Relaxed structures: OsClBr3

In OsClBr3, one Os atom in 6 was replaced by Fe or Nb. All runs used one cell of 30 atoms, in which the atoms and the lattice relaxed.

OsClBr3 (Cc), spin-polarized, relaxed in r2SCAN+rVV10:
{"group": "Cc", "cell": {"a": 7.224, "b": 14.334, "c": 6.248, "beta": 123.65}, "sites": [["Br", "4a", 0.2317, 0.062, 0.4804], ["Br", "4a", 0.2469, 0.1816, 0.0024], ["Br", "4a", 0.2692, 0.4364, 0.017], ["Cl", "4a", 0.2671, 0.3259, 0.4959], ["Os", "4a", 0.4974, 0.432, 0.5012]]}

OsClBr3 (Cc), spin-polarized, relaxed in rVV10:
{"group": "Cc", "cell": {"a": 7.252, "b": 14.311, "c": 6.269, "beta": 124.08}, "sites": [["Br", "4a", 0.238, 0.0654, 0.4911], ["Br", "4a", 0.2477, 0.1834, 0.998], ["Br", "4a", 0.2586, 0.4362, 0.0082], ["Cl", "4a", 0.268, 0.3222, 0.4989], ["Os", "4a", 0.0002, 0.0677, 0.0005]]}

Fe substituting for Os in OsClBr3 (Cc), 1 in 6, spin-polarized, relaxed in r2SCAN+rVV10:
30
Lattice="-0.3856 -7.2149 -5.2224 -0.3839 7.1979 -5.2005 10.4294 -0.0049 -5.6817" pbc="T T T"
Br 9.783 0.888 -13.617
Br 9.853 -2.602 -13.474
Os 8.066 -1.012 -13.426
Br 6.349 0.87 -13.247
Os 10.021 -6.239 -10.906
Cl 8.341 -4.751 -10.871
Br 8.129 -0.935 -10.912
Br 8.224 2.572 -10.783
Os 6.412 0.964 -10.718
Cl 4.781 2.487 -10.699
Br 0.951 -0.902 -10.638
Br 4.682 -0.899 -10.501
Br 6.556 0.836 -8.239
Br 6.637 -2.645 -8.101
Cl 6.78 4.686 -8.142
Os 4.846 -1.075 -7.974
Br 2.988 4.57 -8.016
Cl 3.196 -2.616 -7.941
Br 3.099 0.77 -7.889
Br 4.968 -0.958 -5.541
Br 8.707 -0.926 -5.508
Fe 3.171 1.316 -5.363
Br 5.079 2.655 -5.435
Br 1.358 -4.593 -5.296
Cl 1.461 2.662 -5.348
Br 1.483 -0.872 -5.193
Br 3.347 0.837 -2.844
Cl -0.052 -2.517 -2.668
Os 1.603 -0.999 -2.736
Br -0.107 0.894 -2.523

Fe substituting for Os in OsClBr3 (Cc), 1 in 6, spin-polarized, relaxed in rVV10:
30
Lattice="-0.355 -7.2225 -5.2174 -0.3567 7.2097 -5.201 10.4928 -0.005 -5.7417" pbc="T T T"
Br 9.958 -2.641 -13.562
Br 9.91 0.923 -13.591
Os 8.156 -0.99 -13.466
Br 6.374 0.893 -13.342
Os 10.124 -6.246 -10.92
Cl 8.422 -4.7 -10.886
Br 8.277 -0.953 -10.92
Br 8.353 2.599 -10.851
Os 6.53 0.967 -10.804
Cl 4.882 2.558 -10.732
Br 1.041 -0.922 -10.588
Br 4.747 -0.901 -10.595
Br 6.618 0.871 -8.253
Br 6.739 -2.674 -8.167
Cl 6.84 4.656 -8.171
Cl 3.242 -2.662 -8.009
Os 4.895 -1.079 -8.019
Br 3.069 4.525 -8.007
Br 3.101 0.772 -7.917
Br 5.048 -0.978 -5.553
Br 8.722 -0.934 -5.597
Br 5.156 2.695 -5.491
Fe 3.205 1.392 -5.379
Br 1.4 -4.567 -5.29
Cl 1.455 2.709 -5.331
Br 1.483 -0.896 -5.22
Br 3.385 0.846 -2.844
Cl -0.065 -2.582 -2.651
Os 1.634 -1.037 -2.737
Br -0.138 0.87 -2.519

Nb substituting for Os in OsClBr3 (Cc), 1 in 6, spin-polarized, relaxed in r2SCAN+rVV10:
30
Lattice="-0.4898 -7.1312 -5.1237 -0.383 7.2207 -5.2625 10.4048 0.1221 -5.5623" pbc="T T T"
Br 9.639 1.11 -13.485
Os 7.931 -0.785 -13.274
Br 6.211 1.085 -13.118
Br 8.096 -0.709 -10.779
Os 9.879 -6.061 -10.729
Cl 8.223 -4.54 -10.651
Br 8.139 2.765 -10.683
Br 0.864 -0.801 -10.56
Os 6.342 1.156 -10.605
Cl 4.673 2.666 -10.6
Br 4.65 -0.724 -10.335
Br 2.892 1.06 -8.07
Br 6.422 1.138 -8.102
Cl 6.769 4.825 -8.064
Br 6.482 -2.336 -7.953
Br 2.955 4.602 -7.939
Br -0.676 -2.521 -7.782
Cl 3.076 -2.338 -7.813
Os 4.672 -0.69 -7.769
Nb 3.359 0.935 -5.628
Br 8.69 -0.827 -5.408
Br 5.058 2.629 -5.367
Br 1.241 -4.529 -5.266
Br 5.016 -0.979 -5.317
Cl 1.603 2.448 -5.334
Br 1.504 -0.959 -5.182
Br 3.307 0.863 -2.872
Cl -0.083 -2.486 -2.609
Os 1.561 -0.958 -2.645
Br -0.175 0.903 -2.556

Nb substituting for Os in OsClBr3 (Cc), 1 in 6, spin-polarized, relaxed in rVV10:
30
Lattice="-0.4744 -7.1154 -5.1169 -0.3622 7.2178 -5.2744 10.4565 0.1323 -5.6058" pbc="T T T"
Br 9.745 1.168 -13.469
Os 8.017 -0.754 -13.298
Br 6.226 1.107 -13.214
Br 8.207 -0.747 -10.758
Br 8.241 2.804 -10.756
Os 9.954 -6.031 -10.746
Cl 8.27 -4.461 -10.656
Os 6.446 1.142 -10.684
Cl 4.759 2.711 -10.625
Br 0.922 -0.82 -10.51
Br 4.677 -0.731 -10.409
Br 10.245 1.038 -8.18
Br 2.911 1.096 -8.122
Br 6.504 1.126 -8.127
Cl 6.823 4.77 -8.08
Br 6.521 -2.396 -7.982
Br 3.029 4.604 -7.98
Br -0.645 -2.546 -7.818
Cl 3.064 -2.36 -7.833
Os 4.699 -0.698 -7.793
Nb 3.4 0.983 -5.646
Br 8.687 -0.818 -5.47
Br 5.129 2.692 -5.417
Br 1.264 -4.474 -5.28
Br 5.048 -0.981 -5.302
Cl 1.615 2.514 -5.349
Br 1.486 -0.938 -5.209
Br 3.333 0.92 -2.855
Cl -0.091 -2.538 -2.591
Os 1.583 -0.959 -2.643
